In3Ga3As5P (Cm)

This crystal was derived from InGaAs2 (R3m; itself made from GaAs by substitution) by replacing 16.7% of the As by P in an ordered pattern.

The geometry is from PBEsol (VASP, 450 eV cutoff) under symmetry constraints. Single-point runs followed with the hybrid HSE06 (VASP). Values from the machine-learned potential MACE-MPA-0 follow a separate relaxation.

Computing times, on virtual CPUs of a shared server
Method | k-points | One run
PBEsol (VASP) | 4×4×4 | not given
r2SCAN (GPAW) | 4×4×4 | 7.3 min on 2 CPUs
HSE06 (VASP) | 2×2×2 | not given
MACE-MPA-0 | n/a | under 1 s on 1 CPU
One run is the wall time to compute the 12-atom cell from scratch, at fixed geometry with those k-points, plus any analysis of its bands, orbitals and charges, which differs between methods.

The formation energy's elemental references include orthorhombic P.

data_In3Ga3As5P
_symmetry_space_group_name_H-M 'Cm'
_symmetry_Int_Tables_number 8
_cell_length_a 7.145
_cell_length_b 12.38
_cell_length_c 7.184
_cell_angle_alpha 90
_cell_angle_beta 109.33
_cell_angle_gamma 90
loop_
_atom_site_label
_atom_site_fract_x
_atom_site_fract_y
_atom_site_fract_z
Ga1 0.9914 0 0.9972
Ga2 0.0031 0.3383 0.9977
P1 0.63 0 0.8892
As1 0.1296 0.1672 0.8891
As2 0.1205 0 0.3582
As3 0.1189 0.3347 0.3583
In1 0.5037 0 0.5113
In2 0.0007 0.1668 0.5019

Property | Method and value
Band gap (eV) | PBEsol gives 0.00, HSE06 gives 0.59
Formation energy (eV/atom) | PBEsol gives −0.223, MACE-MPA-0 gives −0.270
Volume per atom (Å³) | PBEsol gives 24.98, MACE-MPA-0 gives 26.26
Bulk modulus (GPa) | MACE-MPA-0 gives 56

It has no band gap in PBEsol. The tight-binding model GFN1-xTB has no result, as it failed a test of convergence.

At 0 K, MACE-MPA-0 finds no imaginary vibration at the zone centre. Its PBEsol energy of mixing from InGaAs2 and InGaP2 in the R3m structure is +9 meV/atom.